Orthorhombic WRuIr2O8 from first principles

The starting structure is that of IrO2 (P4_2/mnm), with 1/4 of the Ir replaced by Ru and 1/4 of the Ir replaced by W in one ordered arrangement.

Structure relaxed by PBE in the program VASP. Relaxed separately: the machine-learned potential SevenNet-l3i5.

Computing times, on virtual CPUs of a shared server
Method | k-points | One run
PBE (VASP) | 10×5×5 | 4.4 min on 2 CPUs
LAK (VASP) | 10×5×5 | 9.1 min on 2 CPUs
SevenNet-l3i5 | n/a | 1.6 s on 1 CPU
One run is the wall time to compute the 12-atom cell from scratch, at fixed geometry with those k-points, plus any analysis of its bands, orbitals and charges, which differs between methods.

The density of states is a broadened average over interpolated bands, and can be 20% or more from the value at the Fermi level itself.

{"space_group": "Pmmm (No. 47)", "abc_angstrom": [3.126, 6.482, 6.562], "angles": [90, 90, 90], "sites": [["O", "2m", 0, 0.3039, 0], ["O", "2t", 0.5, 0.5, 0.3057], ["O", "2n", 0, 0.2011, 0.5], ["O", "2s", 0.5, 0, 0.193], ["Ru", "1a", 0, 0, 0], ["W", "1g", 0, 0.5, 0.5], ["Ir", "1f", 0.5, 0.5, 0], ["Ir", "1d", 0.5, 0, 0.5]]}

Property | Method and value
Formation energy (eV/atom) | PBE gives −1.141
Volume per atom (Å³) | PBE gives 11.08, SevenNet-l3i5 gives 11.28
Bulk modulus (GPa) | SevenNet-l3i5 gives 236
Density of states within 0.4 eV of E_F (states/eV per atom) | PBE gives 0.47

It has no band gap in PBE, and the states at the Fermi level are mainly Ir d, O p, Ru d and W d.

At 0 K, SevenNet-l3i5 finds no imaginary vibration in a supercell of 24 atoms.